Relaxed structures: PbSn4Se5

In PbSn4Se5, every Se atom was replaced by S or Te. Each began in the structure of PbSn4Se5, and the atoms and the lattice relaxed within its symmetry.

PbSn4S5 (C2/m), unstable to distortion according to a learned potential, relaxed in PBEsol (VASP):
{"group": "C2/m", "cell": {"a": 13.535, "b": 4.085, "c": 9.996, "beta": 119.44}, "sites": [["Pb", "2a", 0, 0, 0], ["S", "2c", 0, 0, 0.5], ["S", "4i", 0.104, 0.5, 0.8976], ["S", "4i", 0.2021, 0, 0.3058], ["Sn", "4i", 0.0994, 0.5, 0.4004], ["Sn", "4i", 0.2004, 0, 0.798]]}

PbSn4Te5 (C2/m), relaxed in PBEsol (VASP):
{"group": "C2/m", "cell": {"a": 14.832, "b": 4.467, "c": 10.953, "beta": 119.54}, "sites": [["Pb", "2a", 0, 0, 0], ["Sn", "4i", 0.0982, 0.5, 0.3986], ["Sn", "4i", 0.2013, 0, 0.7978], ["Te", "2c", 0, 0, 0.5], ["Te", "4i", 0.1038, 0.5, 0.8979], ["Te", "4i", 0.2017, 0, 0.3052]]}

PbSn4S5 (C2/m), held on the lattice of PbSn4Se5, relaxed in r2SCAN (VASP):
{"group": "C2/m", "cell": {"a": 14.192, "b": 4.278, "c": 10.481, "beta": 119.49}, "sites": [["Pb", "2a", 0, 0, 0], ["S", "2c", 0, 0, 0.5], ["S", "4i", 0.1117, 0.5, 0.9174], ["S", "4i", 0.2086, 0, 0.3103], ["Sn", "4i", 0.1082, 0.5, 0.4254], ["Sn", "4i", 0.2027, 0, 0.8105]]}

PbSn4S5 (C2/m), held on the lattice of PbSn4Se5, relaxed in PBEsol (VASP):
{"group": "C2/m", "cell": {"a": 14.023, "b": 4.229, "c": 10.355, "beta": 119.47}, "sites": [["Pb", "2a", 0, 0, 0], ["S", "2c", 0, 0, 0.5], ["S", "4i", 0.1046, 0.5, 0.9004], ["S", "4i", 0.2028, 0, 0.3066], ["Sn", "4i", 0.1027, 0.5, 0.4057], ["Sn", "4i", 0.1986, 0, 0.7999]]}
